Computed properties of Cu4In3Sn3Sb2 (R3m)

This crystal was built from Au4In3Sn3Sb2 (R3m; itself made from AuIn2 by substitution) by replacing Au by Cu.

The geometry is from r2SCAN (our DFT code, 500 eV cutoff) under symmetry constraints. Single-point runs followed with LDA (our DFT code). Values from the machine-learned potential MACE-MPA-0 follow a separate relaxation.

Computing times, on virtual CPUs of a shared AMD EPYC server
Method | k-points | One run
r2SCAN (our DFT code) | 8×8×8 | 2.9 min on 2 CPUs
r2SCAN (VASP) | 8×8×8 | not given
LDA (our DFT code) | 8×8×8 | 68 s on 2 CPUs
MS1 (VASP) | 8×8×8 | not given
r2SCAN (our DFT code, second run) | 8×8×8 | 2.2 min on 4 CPUs
HSE03 (our DFT code) | 8×8×8 | 2.7 min on 16 CPUs
HSE06 (our DFT code) | 8×8×8 | 2.5 min on 16 CPUs
MACE-MPA-0 | n/a | under 1 s on 1 CPU
One run is the wall time to compute the 12-atom cell from scratch, at fixed geometry with those k-points, plus any analysis of its bands, orbitals and charges, which differs between methods.

The density of states is a broadened average over interpolated bands, and can be 20% or more from the value at the Fermi level itself.

The crystal is trigonal (R3m). Its primitive cell in POSCAR format:
Cu4In3Sn3Sb2
1.0
2.2712 -3.9338 0
2.2712 3.9338 0
-2.2712 1.3113 14.7276
In Sn Sb Cu
3 3 2 4
Direct
0.1273 0.5637 0.691
0.8771 0.4386 0.3157
0.6213 0.8106 0.4319
0.8729 0.9364 0.8093
0.6226 0.3113 0.9339
0.1304 0.0652 0.1957
0.3746 0.1873 0.5619
0.3748 0.6874 0.0622
0.0002 0.0001 0.0004
0.4994 0.2497 0.749
0.0013 0.5006 0.5019
0.4981 0.749 0.2471

At 0 K, MACE-MPA-0 finds no imaginary vibration in a supercell of 48 atoms. In r2SCAN it is unstable against its elements.

Property | Method and value
Formation energy (eV/atom) | r2SCAN gives 0.037, MACE-MPA-0 gives 0.024
Volume per atom (Å³) | r2SCAN gives 21.93, MACE-MPA-0 gives 23.15
Bulk modulus (GPa) | MACE-MPA-0 gives 58
Density of states within 0.4 eV of E_F (states/eV per atom) | r2SCAN gives 0.36, LDA gives 0.40

It has no band gap in r2SCAN. It has none in HSE03 or HSE06 either.